Cubic CrAg3 from first principles

CrAg3 was derived from VPd3 (Pm-3m) by replacing Pd by Ag, then replacing V by Cr.

Method
Structure relaxed by r2SCAN in the program VASP. Relaxed separately: PBEsol (VASP), the machine-learned potential PET-OMat-S and TM (VASP).

Computing times, on virtual CPUs of a shared Intel Xeon server
Method | k-points | One run
r2SCAN (VASP) | 10×10×10 | not given
PBEsol (VASP) | 10×10×10 | not given
r2SCAN+SOC (VASP) | 10×10×10 | not given
r2SCAN+rVV10 (VASP) | 10×10×10 | not given
TM (VASP) | 10×10×10 | not given
HSE06 (VASP) | 8×8×8 | not given
PET-OMat-S | n/a | under 1 s on 1 CPU
PBEsol+DMFT (w2dynamics) | 16×16×16 | 4.6 min on 8 CPUs
One run is the wall time to compute the 4-atom cell from scratch, at fixed geometry with those k-points, plus any analysis of its bands, orbitals and charges, which differs between methods. HSE06 (VASP) takes its exact exchange from every second k-point along each axis. DMFT's k-points and times are for primitive cells, which can have fewer atoms, and one run covers its bands and all the iterations of its loop.

TM is Tao and Mo's meta-GGA, which comes from an expansion of the density matrix. The density of states is a broadened average over interpolated bands, and can be 20% or more from the value at the Fermi level itself. Bulk CrAg3 was computed with parallel spins. At its relaxed geometry under PBEsol, the lower of two antiparallel starts ends within 15 meV per magnetic atom, so the true order is left open.

Structure
{"space_group": "Pm-3m (No. 221)", "abc_angstrom": [4.098, 4.098, 4.098], "angles": [90, 90, 90], "sites": [["Cr", "1a", 0, 0, 0], ["Ag", "3c", 0, 0.5, 0.5]]}

Stability
At 0 K, PBEsol finds no imaginary vibration at the zone centre. In r2SCAN it is unstable against its elements.

Properties
Property | Method and value
Formation energy (eV/atom) | r2SCAN gives 0.159, PBEsol gives 0.322, PET-OMat-S gives 0.265, TM gives 0.298
Spin moment per atom (μB) | r2SCAN gives 1.16, PBEsol gives 1.12, TM gives 1.13
Volume per atom (Å³) | r2SCAN gives 17.21, PBEsol gives 16.47, PET-OMat-S gives 17.57, TM gives 16.62
Bulk modulus (GPa) | r2SCAN gives 98, PBEsol gives 112, PET-OMat-S gives 80
Density of states at E_F (states/eV per atom) | r2SCAN gives 0.28, PBEsol gives 0.35, TM gives 0.34
Shear modulus (GPa) | r2SCAN gives 32, PET-OMat-S gives 29

It has no band gap in r2SCAN, and the states at the Fermi level are mainly Cr d, Ag p and Ag d. It has none in HSE06 either. Dynamical mean-field theory (PBEsol+DMFT in w2dynamics; U = 4.5 eV and J = 0.7 eV on Cr d) describes the paramagnet at 600 K. Such results depend on U and J. The paramagnet is a metal whose carriers scatter off the localised d electrons of Cr, so no mass enhancement is given. It has unscreened d moments of up to 4.6 μB.